Relaxed structures: Ta3CN2

In Ta3CN2, one C atom in 8 was replaced by O or Si. All runs used one cell of 48 atoms, in which the atoms and the lattice relaxed.

Ta3CN2 (P-6m2), relaxed in HISS:
{"group": "P-6m2", "cell": {"a": 2.955, "c": 17.146}, "sites": [["C", "2h", "1/3", "2/3", 0.0849], ["N", "2h", "1/3", "2/3", 0.2521], ["N", "2h", "1/3", "2/3", 0.417], ["Ta", "1e", "2/3", "1/3", 0], ["Ta", "1f", "2/3", "1/3", 0.5], ["Ta", "2i", "2/3", "1/3", 0.1654], ["Ta", "2i", "2/3", "1/3", 0.3333]]}

O substituting for C in Ta3CN2 (P-6m2), 1 in 8, relaxed in r2SCAN:
{"group": "P3m1", "cell": {"a": 5.931, "c": 17.285}, "sites": [["C", "1a", 0, 0, 0.0838], ["C", "3d", 0.0021, 0.501, 0.085], ["C", "3d", 0.5001, 0.0002, 0.915], ["N", "1a", 0, 0, 0.2526], ["N", "1a", 0, 0, 0.4171], ["N", "1a", 0, 0, 0.5828], ["N", "1a", 0, 0, 0.7482], ["N", "3d", 0, 0.5, 0.5828], ["N", "3d", 0.0027, 0.5013, 0.7478], ["N", "3d", 0.5, 0.0001, 0.4171], ["N", "3d", 0.5003, 0.0006, 0.2526], ["O", "1a", 0, 0, 0.9144], ["Ta", "1c", "2/3", "1/3", 0.1658], ["Ta", "1c", "2/3", "1/3", 0.3335], ["Ta", "1c", "2/3", "1/3", 0.4999], ["Ta", "1c", "2/3", "1/3", 0.6663], ["Ta", "1c", "2/3", "1/3", 0.8342], ["Ta", "1c", "2/3", "1/3", 0.9999], ["Ta", "3d", 0.1666, 0.3331, 0.6662], ["Ta", "3d", 0.1666, 0.3332, 0.166], ["Ta", "3d", 0.1667, 0.3333, 0.4998], ["Ta", "3d", 0.1667, 0.3333, 0.3335], ["Ta", "3d", 0.1695, 0.3389, 0.8328], ["Ta", "3d", 0.1701, 0.3401, 0.0019]]}

O substituting for C in Ta3CN2 (P-6m2), 1 in 8, relaxed in PBEsol:
{"group": "P3m1", "cell": {"a": 5.902, "c": 17.204}, "sites": [["C", "1a", 0, 0, 0.084], ["C", "3d", 0.0004, 0.5002, 0.9149], ["C", "3d", 0.002, 0.501, 0.085], ["N", "1a", 0, 0, 0.2526], ["N", "1a", 0, 0, 0.4171], ["N", "1a", 0, 0, 0.5828], ["N", "1a", 0, 0, 0.7482], ["N", "3d", 0.0028, 0.5014, 0.7479], ["N", "3d", 0.5, 0, 0.5829], ["N", "3d", 0.5, 0, 0.417], ["N", "3d", 0.5003, 0.0006, 0.2525], ["O", "1a", 0, 0, 0.9143], ["Ta", "1c", "2/3", "1/3", 0.1661], ["Ta", "1c", "2/3", "1/3", 0.3335], ["Ta", "1c", "2/3", "1/3", 0.4999], ["Ta", "1c", "2/3", "1/3", 0.6663], ["Ta", "1c", "2/3", "1/3", 0.8339], ["Ta", "1c", "2/3", "1/3", 0.9999], ["Ta", "3d", 0.1666, 0.3331, 0.6662], ["Ta", "3d", 0.1666, 0.3332, 0.1663], ["Ta", "3d", 0.1667, 0.3333, 0.4998], ["Ta", "3d", 0.1667, 0.3333, 0.3336], ["Ta", "3d", 0.1692, 0.3384, 0.8326], ["Ta", "3d", 0.1694, 0.3389, 0.0017]]}

O substituting for C in Ta3CN2 (P-6m2), 1 in 8, relaxed in HSE06:
{"group": "P3m1", "cell": {"a": 5.915, "c": 17.233}, "sites": [["C", "1a", 0, 0, 0.0836], ["C", "3d", 0.0022, 0.5011, 0.0849], ["C", "3d", 0.5002, 0.0004, 0.9154], ["N", "1a", 0, 0, 0.2524], ["N", "1a", 0, 0, 0.4171], ["N", "1a", 0, 0, 0.5827], ["N", "1a", 0, 0, 0.7483], ["N", "3d", 0.0024, 0.5012, 0.7479], ["N", "3d", 0.5, 0, 0.5828], ["N", "3d", 0.5, 0.0001, 0.4171], ["N", "3d", 0.5004, 0.0008, 0.2523], ["O", "1a", 0, 0, 0.9145], ["Ta", "1c", "2/3", "1/3", 0.1659], ["Ta", "1c", "2/3", "1/3", 0.3335], ["Ta", "1c", "2/3", "1/3", 0.4999], ["Ta", "1c", "2/3", "1/3", 0.6663], ["Ta", "1c", "2/3", "1/3", 0.8342], ["Ta", "1c", "2/3", "1/3", 0.9999], ["Ta", "3d", 0.1665, 0.333, 0.166], ["Ta", "3d", 0.1665, 0.3331, 0.6662], ["Ta", "3d", 0.1667, 0.3333, 0.4998], ["Ta", "3d", 0.1667, 0.3333, 0.3335], ["Ta", "3d", 0.1693, 0.3386, 0.8328], ["Ta", "3d", 0.1707, 0.3413, 0.0019]]}

Si substituting for C in Ta3CN2 (P-6m2), 1 in 8, relaxed in r2SCAN:
{"group": "P3m1", "cell": {"a": 5.978, "c": 17.411}, "sites": [["C", "1a", 0, 0, 0.0884], ["C", "3d", 0.5005, 0.0011, 0.0893], ["C", "3d", 0.5007, 0.0014, 0.9142], ["N", "1a", 0, 0, 0.2549], ["N", "1a", 0, 0, 0.4171], ["N", "1a", 0, 0, 0.5807], ["N", "1a", 0, 0, 0.7427], ["N", "3d", 0.5001, 0.0002, 0.4171], ["N", "3d", 0.5003, 0.0006, 0.5812], ["N", "3d", 0.5003, 0.0007, 0.2544], ["N", "3d", 0.5011, 0.0023, 0.7437], ["Si", "1a", 0, 0, 0.9166], ["Ta", "1c", "2/3", "1/3", 0.1676], ["Ta", "1c", "2/3", "1/3", 0.3342], ["Ta", "1c", "2/3", "1/3", 0.4991], ["Ta", "1c", "2/3", "1/3", 0.6645], ["Ta", "1c", "2/3", "1/3", 0.8344], ["Ta", "1c", "2/3", "1/3", 0.9984], ["Ta", "3d", 0.1653, 0.3305, 0.1685], ["Ta", "3d", 0.166, 0.332, 0.6637], ["Ta", "3d", 0.1667, 0.3334, 0.4991], ["Ta", "3d", 0.1667, 0.3335, 0.3344], ["Ta", "3d", 0.1754, 0.3509, 0.8287], ["Ta", "3d", 0.1755, 0.351, 0.0064]]}

Si substituting for C in Ta3CN2 (P-6m2), 1 in 8, relaxed in PBEsol:
{"group": "P3m1", "cell": {"a": 5.945, "c": 17.343}, "sites": [["C", "1a", 0, 0, 0.0882], ["C", "3d", 0.5003, 0.0006, 0.9142], ["C", "3d", 0.5007, 0.0014, 0.0893], ["N", "1a", 0, 0, 0.2549], ["N", "1a", 0, 0, 0.4171], ["N", "1a", 0, 0, 0.5808], ["N", "1a", 0, 0, 0.7431], ["N", "3d", 0.5001, 0.0002, 0.4171], ["N", "3d", 0.5003, 0.0005, 0.5811], ["N", "3d", 0.5004, 0.0007, 0.2544], ["N", "3d", 0.5012, 0.0025, 0.7434], ["Si", "1a", 0, 0, 0.9164], ["Ta", "1c", "2/3", "1/3", 0.1683], ["Ta", "1c", "2/3", "1/3", 0.3343], ["Ta", "1c", "2/3", "1/3", 0.4991], ["Ta", "1c", "2/3", "1/3", 0.6642], ["Ta", "1c", "2/3", "1/3", 0.834], ["Ta", "1c", "2/3", "1/3", 0.9987], ["Ta", "3d", 0.1655, 0.331, 0.169], ["Ta", "3d", 0.1661, 0.3321, 0.6635], ["Ta", "3d", 0.1667, 0.3334, 0.499], ["Ta", "3d", 0.1667, 0.3335, 0.3345], ["Ta", "3d", 0.1751, 0.3502, 0.0067], ["Ta", "3d", 0.1753, 0.3507, 0.8279]]}

Si substituting for C in Ta3CN2 (P-6m2), 1 in 8, relaxed in HSE06:
{"group": "P3m1", "cell": {"a": 5.963, "c": 17.355}, "sites": [["C", "1a", 0, 0, 0.088], ["C", "3d", 0.5003, 0.0005, 0.0892], ["C", "3d", 0.5007, 0.0014, 0.9144], ["N", "1a", 0, 0, 0.2546], ["N", "1a", 0, 0, 0.417], ["N", "1a", 0, 0, 0.5808], ["N", "1a", 0, 0, 0.7431], ["N", "3d", 0.5001, 0.0002, 0.417], ["N", "3d", 0.5003, 0.0006, 0.254], ["N", "3d", 0.5003, 0.0006, 0.5812], ["N", "3d", 0.5012, 0.0023, 0.744], ["Si", "1a", 0, 0, 0.9169], ["Ta", "1c", "2/3", "1/3", 0.1675], ["Ta", "1c", "2/3", "1/3", 0.3341], ["Ta", "1c", "2/3", "1/3", 0.4991], ["Ta", "1c", "2/3", "1/3", 0.6645], ["Ta", "1c", "2/3", "1/3", 0.8343], ["Ta", "1c", "2/3", "1/3", 0.9982], ["Ta", "3d", 0.1649, 0.3298, 0.1684], ["Ta", "3d", 0.166, 0.332, 0.6638], ["Ta", "3d", 0.1667, 0.3334, 0.4991], ["Ta", "3d", 0.1668, 0.3336, 0.3343], ["Ta", "3d", 0.1754, 0.3508, 0.8288], ["Ta", "3d", 0.1759, 0.3517, 0.0064]]}

Si substituting for C in Ta3CN2 (P-6m2), 1 in 8, relaxed in HISS:
{"group": "P3m1", "cell": {"a": 5.948, "c": 17.296}, "sites": [["C", "1a", 0, 0, 0.0879], ["C", "3d", 0.5005, 0.0011, 0.0889], ["C", "3d", 0.5007, 0.0014, 0.9147], ["N", "1a", 0, 0, 0.2543], ["N", "1a", 0, 0, 0.4169], ["N", "1a", 0, 0, 0.5809], ["N", "1a", 0, 0, 0.7432], ["N", "3d", 0.5001, 0.0002, 0.4169], ["N", "3d", 0.5003, 0.0005, 0.2537], ["N", "3d", 0.5003, 0.0006, 0.5813], ["N", "3d", 0.5012, 0.0024, 0.7444], ["Si", "1a", 0, 0, 0.9174], ["Ta", "1c", "2/3", "1/3", 0.1671], ["Ta", "1c", "2/3", "1/3", 0.334], ["Ta", "1c", "2/3", "1/3", 0.4992], ["Ta", "1c", "2/3", "1/3", 0.6647], ["Ta", "1c", "2/3", "1/3", 0.8345], ["Ta", "1c", "2/3", "1/3", 0.9981], ["Ta", "3d", 0.1645, 0.329, 0.1681], ["Ta", "3d", 0.1659, 0.3318, 0.6639], ["Ta", "3d", 0.1667, 0.3334, 0.4991], ["Ta", "3d", 0.1668, 0.3336, 0.3342], ["Ta", "3d", 0.1756, 0.3512, 0.8292], ["Ta", "3d", 0.1771, 0.3543, 0.0061]]}
